Relaxed structures: Mo2Ru5

The amount of Au in Mo2Ru5 was varied, by putting it in place of one Ru atom (site 3 of 3) in cells of 28 and 7 atoms. In each cell the atoms and the lattice relaxed.

Au substituting for Ru (site 3 of 3) in Mo2Ru5 (R-3m), 5% Au, relaxed in r2SCAN:
{"group": "R-3m", "cell": {"a": 5.442, "c": 46.785}, "sites": [["Au", "3a", 0, 0, 0], ["Mo", "6c", 0, 0, 0.4284], ["Mo", "18h", 0.0007, 0.5004, 0.4286], ["Ru", "6c", 0, 0, 0.1433], ["Ru", "6c", 0, 0, 0.2866], ["Ru", "9e", 0, 0.5, 0], ["Ru", "18h", 0.0013, 0.5007, 0.857], ["Ru", "18h", 0.0117, 0.5058, 0.2854]]}

Au substituting for Ru (site 3 of 3) in Mo2Ru5 (R-3m), 5% Au, relaxed in PBEsol:
{"group": "R-3m", "cell": {"a": 5.412, "c": 46.578}, "sites": [["Au", "3a", 0, 0, 0], ["Mo", "6c", 0, 0, 0.4284], ["Mo", "18h", 0.0006, 0.5003, 0.4286], ["Ru", "6c", 0, 0, 0.1433], ["Ru", "6c", 0, 0, 0.2866], ["Ru", "9e", 0, 0.5, 0], ["Ru", "18h", 0.0011, 0.5005, 0.8569], ["Ru", "18h", 0.0099, 0.505, 0.2855]]}

Au substituting for Ru (site 3 of 3) in Mo2Ru5 (R-3m), 20% Au, relaxed in r2SCAN:
7
Lattice="2.7425 0 0 -1.3712 -2.3751 0 0 1.5834 -15.8591" pbc="T T T"
Ru 1.371 0.792 -14.798
Mo 1.371 -0.792 -12.487
Ru 0 0 -10.384
Au 1.371 0.792 -7.93
Ru 1.371 -0.792 -5.475
Mo 0 0 -3.372
Ru 0 -1.583 -1.061

Au substituting for Ru (site 3 of 3) in Mo2Ru5 (R-3m), 20% Au, relaxed in PBEsol:
7
Lattice="2.7277 0 0 -1.3638 -2.3622 0 0 1.5748 -15.7454" pbc="T T T"
Ru 1.364 0.787 -14.686
Mo 1.364 -0.787 -12.392
Ru 0 0 -10.289
Au 1.364 0.787 -7.873
Ru 1.364 -0.787 -5.456
Mo 0 0 -3.353
Ru 0 -1.575 -1.06
